Relaxed structures: Cd2ZnTe3

Films of Cd2ZnTe3 with (11-20) faces were cut to different thicknesses. Each has the bulk's composition, and bare surfaces. Indices refer to the conventional cell of the ordered crystal (P3m1). On the cubic axes of the simpler crystal in which Zn and Cd aren't told apart, (11-20) is of the type {110}. The in-plane lattice was held at the bulk's, and all atoms relaxed.

The (11-20) surface of Cd2ZnTe3 (P3m1), 4.5 Å film, relaxed in PBEsol (GPAW):
12
Lattice="11.0185 0 0 0 7.744 0 0 0 15.2407" pbc="T T F"
Te 9.859 1.419 6.192
Te 2.587 4.109 6.17
Te 6.417 6.661 6.417
Cd 0.076 3.658 7.239
Zn 7.53 1.102 7.263
Cd 3.833 6.283 7.334
Cd 3.833 2.411 7.907
Zn 7.53 4.974 7.977
Cd 0.076 7.53 8.002
Te 6.417 2.789 8.824
Te 9.859 5.291 9.048
Te 2.587 0.237 9.071

The (11-20) surface of Cd2ZnTe3 (P3m1), 6.7 Å film, relaxed in PBEsol (GPAW):
18
Lattice="11.0185 0 0 0 7.744 0 0 0 17.4814" pbc="T T F"
Te 2.777 3.846 6.239
Te 9.927 1.266 6.257
Te 6.552 6.516 6.469
Cd 0.127 3.636 6.927
Cd 3.865 6.249 6.986
Zn 7.506 1.09 7.103
Te 2.561 0.197 8.741
Cd 10.741 0.246 8.741
Cd 3.562 2.836 8.741
Te 6.414 2.793 8.741
Te 9.895 5.302 8.741
Zn 7.24 5.371 8.741
Zn 7.506 1.09 10.378
Cd 3.865 6.249 10.496
Cd 0.127 3.636 10.554
Te 6.552 6.516 11.012
Te 9.927 1.266 11.224
Te 2.777 3.846 11.243

The (11-20) surface of Cd2ZnTe3 (P3m1), 9.0 Å film, relaxed in PBEsol (GPAW):
24
Lattice="11.0185 0 0 0 7.744 0 0 0 19.7221" pbc="T T F"
Te 2.74 3.877 6.149
Te 9.911 1.29 6.178
Te 6.566 6.5 6.493
Cd 0.144 3.591 7.029
Cd 3.903 6.173 7.11
Zn 7.555 1.048 7.194
Cd 10.86 0.133 8.513
Cd 3.641 2.728 8.511
Zn 7.284 5.277 8.68
Te 6.455 2.72 8.838
Te 9.922 5.253 8.839
Te 2.64 0.129 8.854
Te 9.922 1.381 10.883
Te 2.64 4.001 10.868
Te 6.455 6.592 10.884
Zn 7.284 1.405 11.042
Cd 10.86 4.005 11.209
Cd 3.641 6.6 11.211
Zn 7.555 4.92 12.528
Cd 3.903 2.301 12.612
Cd 0.144 7.463 12.693
Te 6.566 2.628 13.229
Te 9.911 5.162 13.544
Te 2.74 0.005 13.573
